Magnetic moments of Mg7Ni8Al3 (C2/m)

The starting structure is that of Mg3Cu4Al2 (C2/m), with Cu replaced by Ni, and the Al on one of its sites replaced by Mg.

VASP relaxed the atoms and the lattice in PBE, with PBE PAW potentials (Mg, Al, Ni_pv), a 520 eV cutoff, Gaussian smearing of 0.1 eV and 6×6×2 k-points along the computed cell's own vectors. The spins are collinear and spin–orbit coupling is left out, so no moment has an orbital part. An atom's moment is the part within a sphere round it, so the atoms' moments needn't add up to the cell's.

Computing times, on virtual CPUs of a shared Intel Xeon server
Method | k-points | Work | Runs | Total CPU time
PBE (VASP) | 6×6×2 | 1 cell of 18 atoms, relaxed | 5 | 2.1 h
A total includes any relaxation, mostly from another method's geometry, and further runs for band edges, spin states, other properties or references, whose cells and meshes can differ.

The PBE formation energy is against the pure elements, each relaxed by the same method, and has no fitted corrections. In a test on known compounds, such values lay typically 0.05 eV per atom from measured enthalpies, and over 0.18 in one case of ten. It doesn't show whether the crystal is stable against other compounds.

The crystal is monoclinic (C2/m). Its 18-atom cell in fractional coordinates:
a, b, c = 5.011, 5.011, 11.902 Å; α, β, γ = 91.54°, 91.54°, 60.73°
Mg 0.8353 0.8353 0.5418
Mg 0.1627 0.1627 0.2218
Mg 0.5136 0.5136 0.8717
Mg 0.1647 0.1647 0.4582
Mg 0.4864 0.4864 0.1283
Mg 0.8373 0.8373 0.7782
Mg 0.5 0.5 0.5
Al 0.8144 0.8144 0.171
Al 0.1856 0.1856 0.829
Al 0 0 0
Ni 0.3403 0.3403 0.6704
Ni 0.6597 0.6597 0.3296
Ni 0 0.5 0
Ni 0.3369 0.8382 0.6718
Ni 0.6631 0.1618 0.3282
Ni 0.1618 0.6631 0.3282
Ni 0.5 0 0
Ni 0.8382 0.3369 0.6718

Spin moments in μB, in the same order of atoms:
PBE: 0.00 0.00 0.00 0.00 0.00 0.00 0.00 0.00 0.00 0.00 0.00 0.00 0.00 0.00 0.00 0.00 0.00 0.00

Property | Method and value
Net spin moment of the 18-atom cell | PBE gives 0.00 μB
Formation energy | PBE gives −0.300 eV/atom
Volume | PBE gives 14.48 Å³ per atom

In PBE the state given has no atom with a moment of 0.1 μB or more, and no gap or one of under 0.1 eV. Its spins started with sizes of 1.5 μB on Ni. The crystal was first relaxed from a start with parallel spins, and two other patterns of signs were then tried at that geometry. Both ended with much the same moments as the first. An order that wasn't tried may lie lower. The relaxation kept the symmetry of the atoms and their starting spins. Any distortions of under 0.02 Å were then averaged out.